Crystal record: TaReS2Te2 (Imm2)

The starting structure is that of ReSTe (F-43m), with half of the Re replaced by Ta in one ordered arrangement.

The geometry is from PBEsol (VASP, 450 eV cutoff) under symmetry constraints. Values from the machine-learned potential MACE-MPA-0 follow a separate relaxation.

Computing times, on virtual CPUs of a shared server
Method | k-points | One run
PBEsol (VASP) | 7×7×7 | 5.9 min on 2 CPUs
r2SCAN (VASP) | 7×7×7 | 3.9 min on 8 CPUs
MACE-MPA-0 | n/a | under 1 s on 1 CPU
One run is the wall time to compute the 12-atom cell from scratch, at fixed geometry with those k-points, plus any analysis of its bands, orbitals and charges, which differs between methods.

The density of states is a broadened average over interpolated bands, and can be 20% or more from the value at the Fermi level itself. The formation energy's elemental references include the S8 molecule.

{"space_group": "Imm2 (No. 44)", "abc_angstrom": [7.024, 7.451, 10.189], "angles": [90, 90, 90], "sites": [["S", "4c", 0.2526, 0, 0.1334], ["S", "4d", 0, 0.2531, 0.863], ["Te", "4d", 0, 0.2695, 0.3766], ["Te", "4c", 0.2389, 0, 0.6328], ["Ta", "4d", 0, 0.2084, 0.0925], ["Re", "4c", 0.1954, 0, 0.9017]]}

Property | Method and value
Formation energy (eV/atom) | PBEsol gives −0.577, MACE-MPA-0 gives −0.574
Volume per atom (Å³) | PBEsol gives 22.22, MACE-MPA-0 gives 23.27
Bulk modulus (GPa) | MACE-MPA-0 gives 65
Density of states within 0.4 eV of E_F (states/eV per atom) | PBEsol gives 0.48

It has no band gap in PBEsol, and the states at the Fermi level are mainly Re d, Te p and Ta d.

At 0 K, MACE-MPA-0 finds no imaginary vibration at the zone centre.